Relaxed structures: VPt3

In VPt3, one Pt atom in 24 was replaced by Na, Rh or Hf. All runs used one cell of 32 atoms, in which the atoms and the lattice relaxed.

Na substituting for Pt in VPt3 (Pm-3m), 1 in 24, spin-polarized, relaxed in r2SCAN:
{"group": "P4/mmm", "cell": {"a": 7.806, "c": 7.805}, "sites": [["Na", "1a", 0, 0, 0], ["Pt", "1b", 0, 0, 0.5], ["Pt", "1c", 0.5, 0.5, 0], ["Pt", "1d", 0.5, 0.5, 0.5], ["Pt", "2e", 0, 0.5, 0.5], ["Pt", "2f", 0, 0.5, 0], ["Pt", "8s", 0, 0.25, 0.2485], ["Pt", "8t", 0.2491, 0.5, 0.2516], ["V", "4j", 0.256, 0.256, 0], ["V", "4k", 0.2486, 0.2486, 0.5]]}

Na substituting for Pt in VPt3 (Pm-3m), 1 in 24, spin-polarized, relaxed in PBEsol:
{"group": "P4/mmm", "cell": {"a": 7.749, "c": 7.749}, "sites": [["Na", "1a", 0, 0, 0], ["Pt", "1b", 0, 0, 0.5], ["Pt", "1c", 0.5, 0.5, 0], ["Pt", "1d", 0.5, 0.5, 0.5], ["Pt", "2e", 0, 0.5, 0.5], ["Pt", "2f", 0, 0.5, 0], ["Pt", "8s", 0, 0.2505, 0.249], ["Pt", "8t", 0.2492, 0.5, 0.2513], ["V", "4j", 0.256, 0.256, 0], ["V", "4k", 0.2484, 0.2484, 0.5]]}

Na substituting for Pt in VPt3 (Pm-3m), 1 in 24, spin-polarized, relaxed in HSE06:
{"group": "P4/mmm", "cell": {"a": 7.81, "c": 7.829}, "sites": [["Na", "1a", 0, 0, 0], ["Pt", "1b", 0, 0, 0.5], ["Pt", "1c", 0.5, 0.5, 0], ["Pt", "1d", 0.5, 0.5, 0.5], ["Pt", "2e", 0, 0.5, 0.5], ["Pt", "2f", 0, 0.5, 0], ["Pt", "8s", 0, 0.2497, 0.2491], ["Pt", "8t", 0.2491, 0.5, 0.251], ["V", "4j", 0.2553, 0.2553, 0], ["V", "4k", 0.2491, 0.2491, 0.5]]}

Rh substituting for Pt in VPt3 (Pm-3m), 1 in 24, spin-polarized, relaxed in r2SCAN (doubtful):
{"group": "P4/mmm", "cell": {"a": 7.778, "c": 7.802}, "sites": [["Pt", "1b", 0, 0, 0.5], ["Pt", "1c", 0.5, 0.5, 0], ["Pt", "1d", 0.5, 0.5, 0.5], ["Pt", "2e", 0, 0.5, 0.5], ["Pt", "2f", 0, 0.5, 0], ["Pt", "8s", 0, 0.2488, 0.2483], ["Pt", "8t", 0.2499, 0.5, 0.2499], ["Rh", "1a", 0, 0, 0], ["V", "4j", 0.2477, 0.2477, 0], ["V", "4k", 0.2498, 0.2498, 0.5]]}

Rh substituting for Pt in VPt3 (Pm-3m), 1 in 24, spin-polarized, relaxed in PBEsol:
{"group": "P4/mmm", "cell": {"a": 7.724, "c": 7.74}, "sites": [["Pt", "1b", 0, 0, 0.5], ["Pt", "1c", 0.5, 0.5, 0], ["Pt", "1d", 0.5, 0.5, 0.5], ["Pt", "2e", 0, 0.5, 0.5], ["Pt", "2f", 0, 0.5, 0], ["Pt", "8s", 0, 0.2487, 0.2484], ["Pt", "8t", 0.2498, 0.5, 0.25], ["Rh", "1a", 0, 0, 0], ["V", "4j", 0.2475, 0.2475, 0], ["V", "4k", 0.25, 0.25, 0.5]]}

Hf substituting for Pt in VPt3 (Pm-3m), 1 in 24, spin-polarized, relaxed in r2SCAN:
{"group": "P4/mmm", "cell": {"a": 7.848, "c": 7.804}, "sites": [["Hf", "1a", 0, 0, 0], ["Pt", "1b", 0, 0, 0.5], ["Pt", "1c", 0.5, 0.5, 0], ["Pt", "1d", 0.5, 0.5, 0.5], ["Pt", "2e", 0, 0.5, 0.5], ["Pt", "2f", 0, 0.5, 0], ["Pt", "8s", 0, 0.2509, 0.2445], ["Pt", "8t", 0.2496, 0.5, 0.2526], ["V", "4j", 0.2608, 0.2608, 0], ["V", "4k", 0.2484, 0.2484, 0.5]]}

Hf substituting for Pt in VPt3 (Pm-3m), 1 in 24, spin-polarized, relaxed in PBEsol:
{"group": "P4/mmm", "cell": {"a": 7.784, "c": 7.751}, "sites": [["Hf", "1a", 0, 0, 0], ["Pt", "1b", 0, 0, 0.5], ["Pt", "1c", 0.5, 0.5, 0], ["Pt", "1d", 0.5, 0.5, 0.5], ["Pt", "2e", 0, 0.5, 0.5], ["Pt", "2f", 0, 0.5, 0], ["Pt", "8s", 0, 0.2511, 0.2461], ["Pt", "8t", 0.2494, 0.5, 0.2526], ["V", "4j", 0.2603, 0.2603, 0], ["V", "4k", 0.2486, 0.2486, 0.5]]}

Hf substituting for Pt in VPt3 (Pm-3m), 1 in 24, spin-polarized, relaxed in HSE06:
{"group": "P4/mmm", "cell": {"a": 7.869, "c": 7.787}, "sites": [["Hf", "1a", 0, 0, 0], ["Pt", "1b", 0, 0, 0.5], ["Pt", "1c", 0.5, 0.5, 0], ["Pt", "1d", 0.5, 0.5, 0.5], ["Pt", "2e", 0, 0.5, 0.5], ["Pt", "2f", 0, 0.5, 0], ["Pt", "8s", 0, 0.2507, 0.2435], ["Pt", "8t", 0.2495, 0.5, 0.2529], ["V", "4j", 0.2618, 0.2618, 0], ["V", "4k", 0.2485, 0.2485, 0.5]]}
